Relaxed structures: Nb3S4

In Nb3S4, one S atom in 16 (6-fold site) was replaced by O or Br. All runs used one cell of 28 atoms, in which the atoms and the lattice relaxed.

O substituting for S (6-fold site) in Nb3S4 (P63/m), 1 in 16, relaxed in r2SCAN:
{"group": "P-6", "cell": {"a": 9.61, "c": 6.655}, "sites": [["Nb", "3j", 0.1111, 0.6276, 0], ["Nb", "3k", 0.1098, 0.6292, 0.5], ["Nb", "6l", 0.4927, 0.1185, 0.2407], ["O", "1e", "2/3", "1/3", 0], ["S", "1f", "2/3", "1/3", 0.5], ["S", "2h", "1/3", "2/3", 0.2526], ["S", "3j", 0.0577, 0.3473, 0], ["S", "3k", 0.051, 0.3484, 0.5], ["S", "6l", 0.3445, 0.2822, 0.2474]]}

O substituting for S (6-fold site) in Nb3S4 (P63/m), 1 in 16, relaxed in PBEsol:
{"group": "P-6", "cell": {"a": 9.505, "c": 6.571}, "sites": [["Nb", "3j", 0.4479, 0.2973, 0], ["Nb", "3k", 0.447, 0.2992, 0.5], ["Nb", "6l", 0.2114, 0.0386, 0.2405], ["O", "1a", 0, 0, 0], ["S", "1b", 0, 0, 0.5], ["S", "2i", "2/3", "1/3", 0.2522], ["S", "3j", 0.3912, 0.0142, 0], ["S", "3k", 0.3841, 0.0152, 0.5], ["S", "6l", 0.0519, 0.7291, 0.2477]]}

Br substituting for S (6-fold site) in Nb3S4 (P63/m), 1 in 16, relaxed in r2SCAN:
{"group": "P-6", "cell": {"a": 9.743, "c": 6.803}, "sites": [["Br", "1e", "2/3", "1/3", 0], ["Nb", "3j", 0.1099, 0.6228, 0], ["Nb", "3k", 0.1123, 0.6208, 0.5], ["Nb", "6l", 0.474, 0.102, 0.267], ["S", "1f", "2/3", "1/3", 0.5], ["S", "2h", "1/3", "2/3", 0.2464], ["S", "3j", 0.0576, 0.3455, 0], ["S", "3k", 0.0696, 0.3453, 0.5], ["S", "6l", 0.3544, 0.2955, 0.2528]]}

Br substituting for S (6-fold site) in Nb3S4 (P63/m), 1 in 16, relaxed in PBEsol:
{"group": "P-6", "cell": {"a": 9.608, "c": 6.721}, "sites": [["Br", "1b", 0, 0, 0.5], ["Nb", "3j", 0.4489, 0.1583, 0], ["Nb", "3k", 0.4468, 0.1546, 0.5], ["Nb", "6l", 0.2273, 0.1914, 0.2343], ["S", "1a", 0, 0, 0], ["S", "2i", "2/3", "1/3", 0.2529], ["S", "3j", 0.4019, 0.3907, 0], ["S", "3k", 0.3912, 0.3798, 0.5], ["S", "6l", 0.0393, 0.3137, 0.2471]]}
